Tetragonal LiSnP from first principles

This crystal was built from SrSnP (P4/nmm) by replacing Sr by Li.

Our DFT code relaxed the cell in r2SCAN, with our DFT code's soft PAW datasets, plane waves to 500 eV, Gaussian smearing of 0.1 eV. A copy was also relaxed with PBEsol (our DFT code) and the machine-learned potential MACE-MPA-0.

Computing times, on virtual CPUs of a shared Intel Xeon (Granite Rapids) server
Method | k-points | One run
r2SCAN (our DFT code) | 10×10×5 | 30 s on 1 CPU
r2SCAN (VASP) | 10×10×5 | not given
PBEsol (our DFT code) | 10×10×5 | 16 s on 1 CPU
r2SCAN+D3(BJ) (VASP) | 10×10×5 | not given
HSE06 (our DFT code) | 5×5×3 | 2.1 min on 1 CPU
MACE-MPA-0 | n/a | under 1 s on 1 CPU
One run is the wall time to compute the 6-atom cell from scratch, at fixed geometry with those k-points, plus any analysis of its bands, orbitals and charges, which differs between methods.

A machine-learned potential finds that this structure, once disturbed, distorts and gains at least 162 meV per atom. The density of states is a broadened average over interpolated bands, and can be 20% or more from the value at the Fermi level itself. The formation energy's elemental references include orthorhombic P.

The crystal is tetragonal (P4/nmm). Its primitive cell in JSON:
{"lattice_angstrom": [[3.8329, 0.0, 0.0], [0.0, 3.8329, 0.0], [0.0, 0.0, 9.0787]], "species": ["P", "P", "Li", "Li", "Sn", "Sn"], "fractional": [[0.0, 0.5, 0.3349], [0.5, 0.0, 0.6651], [0.0, 0.5, 0.6246], [0.5, 0.0, 0.3754], [0.5, 0.0, 0.9299], [0.0, 0.5, 0.0701]]}

Property | Method and value
Formation energy (eV/atom) | r2SCAN gives −0.098, PBEsol gives −0.085, MACE-MPA-0 gives −0.089
Volume per atom (Å³) | r2SCAN gives 22.23, PBEsol gives 21.41, MACE-MPA-0 gives 22.64
Density of states at E_F (states/eV per atom) | r2SCAN gives 0.43, PBEsol gives 0.42
Highest phonon at Γ (cm⁻¹) | PBEsol gives 345, MACE-MPA-0 gives 329

It has no band gap in r2SCAN, and the states at the Fermi level are mainly P p and Sn p.

At 0 K, PBEsol finds it unstable against strain.